Relaxed structures: La6AgIn5

Films of La6AgIn5 were cut with (010) or (100) faces. Each has the bulk's composition, and bare surfaces. Indices refer to the conventional cell of the ordered crystal (Cmmm). On the cubic axes of the simpler crystal in which Ag and In aren't told apart, (010) is of the type {110} and (100) is of the type {110}. The in-plane lattice was held at the bulk's, and all atoms relaxed.

La6AgIn5 (Cmmm), relaxed in PBEsol (VASP):
{"group": "Cmmm", "cell": {"a": 5.441, "b": 16.338, "c": 7.862}, "sites": [["Ag", "2b", 0, 0.5, 0], ["In", "2c", 0, 0.5, 0.5], ["In", "4i", 0, 0.1676, 0], ["In", "4j", 0, 0.168, 0.5], ["La", "4k", 0, 0, 0.2436], ["La", "8n", 0, 0.3367, 0.2466]]}

The (010) surface of La6AgIn5 (Cmmm), 8.2 Å film, relaxed in r2SCAN (VASP):
12
Lattice="7.9024 0 0 0 5.5712 0 0 0 18.4896" pbc="T T F"
In 0 2.786 6.379
La 1.906 0 6.52
La 5.997 0 6.52
In 3.951 2.786 6.553
Ag 0 0 9.245
In 3.951 0 9.245
La 1.867 2.786 9.245
La 6.035 2.786 9.245
In 3.951 2.786 11.936
La 1.906 0 11.969
La 5.997 0 11.969
In 0 2.786 12.11

The (010) surface of La6AgIn5 (Cmmm), 8.2 Å film, relaxed in PBEsol (VASP):
12
Lattice="7.8621 0 0 0 5.4411 0 0 0 18.4896" pbc="T T F"
In 0 2.721 6.433
La 1.895 0 6.597
La 5.967 0 6.597
In 3.931 2.721 6.633
Ag 0 0 9.245
In 3.931 0 9.245
La 1.847 2.721 9.245
La 6.015 2.721 9.245
La 1.895 0 11.892
La 5.967 0 11.892
In 3.931 2.721 11.856
In 0 2.721 12.057

The (100) surface of La6AgIn5 (Cmmm), 8.2 Å film, relaxed in r2SCAN (VASP):
36
Lattice="16.7243 0 0 0 7.9024 0 0 0 18.4421" pbc="T T F"
In 5.518 0 6.279
In 11.206 0 6.279
In 0 3.951 6.348
La 2.775 1.941 6.491
La 8.362 1.899 6.495
La 13.949 1.941 6.491
La 2.775 5.961 6.491
La 8.362 6.003 6.495
La 13.949 5.961 6.491
In 5.552 3.951 6.559
In 11.172 3.951 6.559
Ag 0 0 6.855
In 2.709 0 9.221
Ag 8.362 0 9.221
In 14.015 0 9.221
La 5.671 1.84 9.221
La 11.054 1.84 9.221
La 0 2.026 9.221
In 2.939 3.951 9.221
In 8.362 3.951 9.221
In 13.785 3.951 9.221
La 0 5.876 9.221
La 5.671 6.062 9.221
La 11.054 6.062 9.221
Ag 0 0 11.587
La 8.362 1.899 11.947
In 5.552 3.951 11.883
In 11.172 3.951 11.883
La 8.362 6.003 11.947
La 2.775 1.941 11.951
La 13.949 1.941 11.951
La 2.775 5.961 11.951
La 13.949 5.961 11.951
In 0 3.951 12.094
In 5.518 0 12.163
In 11.206 0 12.163

The (100) surface of La6AgIn5 (Cmmm), 8.2 Å film, relaxed in PBEsol (VASP):
36
Lattice="16.3382 0 0 0 7.8621 0 0 0 18.4421" pbc="T T F"
In 5.379 0 6.37
In 10.959 0 6.37
In 0 3.931 6.437
La 2.676 1.921 6.553
La 8.169 1.894 6.588
La 13.662 1.921 6.553
In 5.416 3.931 6.629
In 10.922 3.931 6.629
La 2.676 5.941 6.553
La 13.662 5.941 6.553
La 8.169 5.968 6.588
Ag 0 0 6.906
In 2.664 0 9.221
Ag 8.169 0 9.221
In 13.674 0 9.221
La 5.548 1.834 9.221
La 10.79 1.834 9.221
La 0 2.016 9.221
In 2.878 3.931 9.221
In 8.169 3.931 9.221
In 13.46 3.931 9.221
La 0 5.846 9.221
La 5.548 6.028 9.221
La 10.79 6.028 9.221
Ag 0 0 11.536
In 5.416 3.931 11.813
In 10.922 3.931 11.813
La 2.676 1.921 11.889
La 8.169 1.894 11.854
La 13.662 1.921 11.889
La 2.676 5.941 11.889
La 13.662 5.941 11.889
La 8.169 5.968 11.854
In 0 3.931 12.005
In 5.379 0 12.072
In 10.959 0 12.072
